Crystal record: CoIr3Si4 (Pm)

This crystal was modelled from CoNi3Si4 (Pm; itself made from NiSi by substitution) by replacing Ni by Ir.

PBEsol: plane-wave DFT (VASP), gave the structure
MACE-MPA-0: machine-learned potential, relaxed for itself
r2SCAN: meta-GGA DFT (our DFT code), relaxed for itself

Computing times, on virtual CPUs of a shared Intel Xeon (Granite Rapids) server
Method | k-points | One run
PBEsol (VASP) | 7×12×7 | not given
r2SCAN (our DFT code) | 7×12×7 | 3.1 min on 2 CPUs
MACE-MPA-0 | n/a | under 1 s on 1 CPU
One run is the wall time to compute the 8-atom cell from scratch, at fixed geometry with those k-points, plus any analysis of its bands, orbitals and charges, which differs between methods.

The density of states is a broadened average over interpolated bands, and can be 20% or more from the value at the Fermi level itself. The properties listed below are for a state with no moment on Co.

Formation energy (eV/atom): PBEsol gives −0.699, MACE-MPA-0 gives −0.655, r2SCAN gives −0.640
Volume per atom (Å³): PBEsol gives 13.34, MACE-MPA-0 gives 13.79, r2SCAN gives 13.44
Bulk modulus (GPa): MACE-MPA-0 gives 188
Density of states at E_F (states/eV per atom): PBEsol gives 0.44, r2SCAN gives 0.40

It has no band gap in PBEsol, and the states at the Fermi level are mainly Ir d.

At 0 K, MACE-MPA-0 finds no imaginary vibration in a supercell of 32 atoms.

The crystal is monoclinic, Pm (No. 6), with a = 5.489 Å, b = 3.101 Å, c = 6.271 Å, β = 90.5°. Its sites are Si 1b (0.826, 1/2, 0.571), 1a (0.178, 0, 0.450), 1b (0.305, 1/2, 0.935), 1a (0.688, 0, 0.053); Co 1a (0.004, 0, 0.790); Ir 1a (0.505, 0, 0.706), 1b (0.498, 1/2, 0.300), 1b (0.996, 1/2, 0.195).